Orthorhombic Y4S3O4 from first principles

The starting structure is a calculated one, made by putting other elements into a structure from the Materials Project or the Crystallography Open Database and relaxing it with the learned potential PET-OMat.

The geometry is from r2SCAN (our DFT code, 500 eV cutoff) under symmetry constraints. Single-point runs followed with the hybrid HSE06 (our DFT code). Values from PBEsol (our DFT code) and the machine-learned potential SevenNet-0+D3(BJ) follow a separate relaxation.

Computing times, on virtual CPUs of a shared AMD EPYC server
Method | k-points | One run
r2SCAN (our DFT code) | 3×7×7 | 71 s on 1 CPU
PBEsol (our DFT code) | 3×7×7 | 37 s on 1 CPU
r2SCAN+D3(BJ) (our DFT code) | 3×7×7 | 37 s on 1 CPU
SCAN+rVV10 (VASP) | 3×7×7 | not given
RS-DDH (our DFT code) | 2×4×4 | 66 s on 1 CPU
HSE06 (our DFT code) | 2×4×4 | 73 s on 1 CPU
SevenNet-0+D3(BJ) | n/a | under 1 s on 1 CPU
One run is the wall time to compute the 11-atom cell from scratch, at fixed geometry with those k-points, plus any analysis of its bands, orbitals and charges, which differs between methods. One run of RS-DDH (our DFT code) leaves out the run for its permittivity. Semilocal runs correct the energies, forces and stresses of HSE06 (our DFT code) for a coarse k-mesh, and a single run's time leaves them out.

The formation energy's elemental references include the S8 molecule. The HSE06 k-mesh is coarse, which can put its gap about 0.05 eV off.

data_Y4S3O4
_symmetry_space_group_name_H-M 'Amm2'
_symmetry_Int_Tables_number 38
_cell_length_a 8.151
_cell_length_b 3.776
_cell_length_c 12.084
_cell_angle_alpha 90
_cell_angle_beta 90
_cell_angle_gamma 90
loop_
_atom_site_label
_atom_site_fract_x
_atom_site_fract_y
_atom_site_fract_z
O1 0 0 0.5923
O2 0.5 0 0.6192
O3 0.245 0 0.085
S1 0 0 0.3173
S2 0.3679 0 0.3515
Y1 0 0 0.9998
Y2 0.5 0 0.017
Y3 0.236 0 0.6861

Property | Method and value
Band gap (eV) | r2SCAN gives 2.40, HSE06 gives 3.08, PBEsol gives 1.93
Formation energy (eV/atom) | r2SCAN gives −3.195, PBEsol gives −2.978, SevenNet-0+D3(BJ) gives −3.011
Volume per atom (Å³) | r2SCAN gives 16.90, PBEsol gives 16.43, SevenNet-0+D3(BJ) gives 16.82
Mean static permittivity | r2SCAN gives 16.8, PBEsol gives 17.9
Bulk modulus (GPa) | PBEsol gives 103, SevenNet-0+D3(BJ) gives 102
Harmonic-mean electron mass (m_e) | r2SCAN gives 0.368, HSE06 gives 0.358, PBEsol gives 0.325

In r2SCAN the gap is direct; the valence edge is mainly S p; the conduction edge is mainly S p.

At 0 K, r2SCAN finds no imaginary vibration at the zone centre.